Relaxed structures: Hf3WAl8

In Hf3WAl8, one Al atom in 32 (site 2 of 4) was replaced by Zn, Sn or Pb. All runs used one cell of 48 atoms, in which the atoms and the lattice relaxed.

Hf3WAl8 (R3m), relaxed in r2SCAN:
{"group": "R3m", "cell": {"a": 5.179, "c": 25.414}, "sites": [["Al", "3a", 0, 0, 0.1848], ["Al", "3a", 0, 0, 0.6854], ["Al", "9b", 0.1669, 0.3338, 0.2695], ["Al", "9b", 0.1673, 0.3345, 0.7678], ["Hf", "3a", 0, 0, 0.4946], ["Hf", "3a", 0, 0, 0.8726], ["Hf", "3a", 0, 0, 0.9999], ["W", "3a", 0, 0, 0.3738]]}

Hf3WAl8 (R3m), relaxed in PBEsol:
{"group": "R3m", "cell": {"a": 5.164, "c": 25.35}, "sites": [["Al", "3a", 0, 0, 0.1848], ["Al", "3a", 0, 0, 0.6854], ["Al", "9b", 0.1668, 0.3336, 0.2695], ["Al", "9b", 0.1673, 0.3345, 0.7678], ["Hf", "3a", 0, 0, 0.4945], ["Hf", "3a", 0, 0, 0.8726], ["Hf", "3a", 0, 0, 0.9998], ["W", "3a", 0, 0, 0.3738]]}

Zn substituting for Al (site 2 of 4) in Hf3WAl8 (R3m), 1 in 32, relaxed in r2SCAN:
{"group": "R3m", "cell": {"a": 10.364, "c": 25.313}, "sites": [["Al", "3a", 0, 0, 0.6854], ["Al", "9b", 0, 0.5, 0.6854], ["Al", "9b", 0.0001, 0.5001, 0.1848], ["Al", "9b", 0.0829, 0.1658, 0.1025], ["Al", "9b", 0.0833, 0.1666, 0.6027], ["Al", "9b", 0.1667, 0.0833, 0.2679], ["Al", "9b", 0.1674, 0.0837, 0.7678], ["Al", "18c", 0.0003, 0.2502, 0.9361], ["Al", "18c", 0.0004, 0.2503, 0.4345], ["Hf", "3a", 0, 0, 0.0004], ["Hf", "3a", 0, 0, 0.4945], ["Hf", "3a", 0, 0, 0.8726], ["Hf", "9b", 0.0006, 0.5003, 0.9996], ["Hf", "9b", 0.0013, 0.5006, 0.4944], ["Hf", "9b", 0.1675, 0.3351, 0.206], ["W", "3a", 0, 0, 0.373], ["W", "9b", 0.1668, 0.3337, 0.7077], ["Zn", "3a", 0, 0, 0.1849]]}

Zn substituting for Al (site 2 of 4) in Hf3WAl8 (R3m), 1 in 32, relaxed in PBEsol:
{"group": "R3m", "cell": {"a": 10.333, "c": 25.243}, "sites": [["Al", "3a", 0, 0, 0.6854], ["Al", "9b", 0, 0.5, 0.6854], ["Al", "9b", 0.0001, 0.5, 0.1849], ["Al", "9b", 0.0829, 0.1659, 0.1026], ["Al", "9b", 0.0833, 0.1667, 0.6028], ["Al", "9b", 0.1666, 0.0833, 0.2678], ["Al", "9b", 0.1674, 0.0837, 0.7678], ["Al", "18c", 0.0003, 0.2501, 0.9361], ["Al", "18c", 0.0004, 0.2503, 0.4345], ["Hf", "3a", 0, 0, 0.0004], ["Hf", "3a", 0, 0, 0.4945], ["Hf", "3a", 0, 0, 0.8726], ["Hf", "9b", 0.0007, 0.5003, 0.9996], ["Hf", "9b", 0.0012, 0.5006, 0.4944], ["Hf", "9b", 0.1675, 0.335, 0.206], ["W", "3a", 0, 0, 0.3729], ["W", "9b", 0.1669, 0.3338, 0.7077], ["Zn", "3a", 0, 0, 0.1848]]}

Sn substituting for Al (site 2 of 4) in Hf3WAl8 (R3m), 1 in 32, relaxed in r2SCAN:
{"group": "R3m", "cell": {"a": 10.37, "c": 25.585}, "sites": [["Al", "3a", 0, 0, 0.1854], ["Al", "9b", 0.0003, 0.5002, 0.6846], ["Al", "9b", 0.0014, 0.5007, 0.1854], ["Al", "9b", 0.0832, 0.1664, 0.1027], ["Al", "9b", 0.0836, 0.1672, 0.598], ["Al", "9b", 0.1673, 0.0836, 0.2678], ["Al", "9b", 0.1676, 0.0838, 0.7736], ["Al", "18c", 0.0004, 0.2505, 0.4358], ["Al", "18c", 0.0005, 0.2502, 0.9345], ["Hf", "3a", 0, 0, 0.3721], ["Hf", "3a", 0, 0, 0.4992], ["Hf", "3a", 0, 0, 0.9948], ["Hf", "9b", 0.002, 0.501, 0.9939], ["Hf", "9b", 0.1668, 0.3336, 0.8332], ["Hf", "9b", 0.168, 0.336, 0.7064], ["Sn", "3a", 0, 0, 0.6853], ["W", "3a", 0, 0, 0.8729], ["W", "9b", 0.1676, 0.3353, 0.208]]}

Sn substituting for Al (site 2 of 4) in Hf3WAl8 (R3m), 1 in 32, relaxed in PBEsol:
{"group": "R3m", "cell": {"a": 10.339, "c": 25.529}, "sites": [["Al", "3a", 0, 0, 0.1854], ["Al", "9b", 0.0004, 0.5002, 0.6847], ["Al", "9b", 0.0017, 0.5008, 0.1854], ["Al", "9b", 0.0833, 0.1665, 0.1027], ["Al", "9b", 0.0835, 0.1671, 0.598], ["Al", "9b", 0.1673, 0.0836, 0.2677], ["Al", "9b", 0.1674, 0.0837, 0.7737], ["Al", "18c", 0.0003, 0.2504, 0.4357], ["Al", "18c", 0.0005, 0.2501, 0.9344], ["Hf", "3a", 0, 0, 0.3721], ["Hf", "3a", 0, 0, 0.4991], ["Hf", "3a", 0, 0, 0.9949], ["Hf", "9b", 0.0019, 0.501, 0.9938], ["Hf", "9b", 0.1668, 0.3336, 0.8332], ["Hf", "9b", 0.168, 0.336, 0.7064], ["Sn", "3a", 0, 0, 0.6853], ["W", "3a", 0, 0, 0.8728], ["W", "9b", 0.1676, 0.3352, 0.208]]}

Pb substituting for Al (site 2 of 4) in Hf3WAl8 (R3m), 1 in 32, relaxed in r2SCAN:
{"group": "R3m", "cell": {"a": 10.38, "c": 25.65}, "sites": [["Al", "3a", 0, 0, 0.8147], ["Al", "9b", 0.0837, 0.1674, 0.7323], ["Al", "9b", 0.0839, 0.1678, 0.225], ["Al", "9b", 0.1664, 0.0832, 0.8974], ["Al", "9b", 0.1669, 0.3339, 0.6488], ["Al", "9b", 0.1676, 0.0838, 0.4028], ["Al", "9b", 0.1678, 0.3356, 0.1479], ["Al", "18c", 0.0832, 0.416, 0.2311], ["Al", "18c", 0.0838, 0.4167, 0.7322], ["Hf", "3a", 0, 0, 0.005], ["Hf", "3a", 0, 0, 0.501], ["Hf", "3a", 0, 0, 0.6281], ["Hf", "9b", 0.0005, 0.5003, 0.5002], ["Hf", "9b", 0.0048, 0.5024, 0.6268], ["Hf", "9b", 0.1684, 0.3369, 0.3399], ["Pb", "3a", 0, 0, 0.3143], ["W", "3a", 0, 0, 0.1277], ["W", "9b", 0.0021, 0.5011, 0.1248]]}

Pb substituting for Al (site 2 of 4) in Hf3WAl8 (R3m), 1 in 32, relaxed in PBEsol:
{"group": "R3m", "cell": {"a": 10.348, "c": 25.597}, "sites": [["Al", "3a", 0, 0, 0.1854], ["Al", "9b", 0.0006, 0.5003, 0.6846], ["Al", "9b", 0.0027, 0.5014, 0.1854], ["Al", "9b", 0.0833, 0.1666, 0.1026], ["Al", "9b", 0.0837, 0.1674, 0.5972], ["Al", "9b", 0.1674, 0.0837, 0.2676], ["Al", "9b", 0.1676, 0.0838, 0.7752], ["Al", "18c", 0.0004, 0.2506, 0.4355], ["Al", "18c", 0.0004, 0.2499, 0.9344], ["Hf", "3a", 0, 0, 0.3718], ["Hf", "3a", 0, 0, 0.4989], ["Hf", "3a", 0, 0, 0.9951], ["Hf", "9b", 0.0035, 0.5018, 0.9934], ["Hf", "9b", 0.167, 0.3339, 0.8331], ["Hf", "9b", 0.1691, 0.3382, 0.7066], ["Pb", "3a", 0, 0, 0.6858], ["W", "3a", 0, 0, 0.8724], ["W", "9b", 0.1676, 0.3353, 0.2085]]}
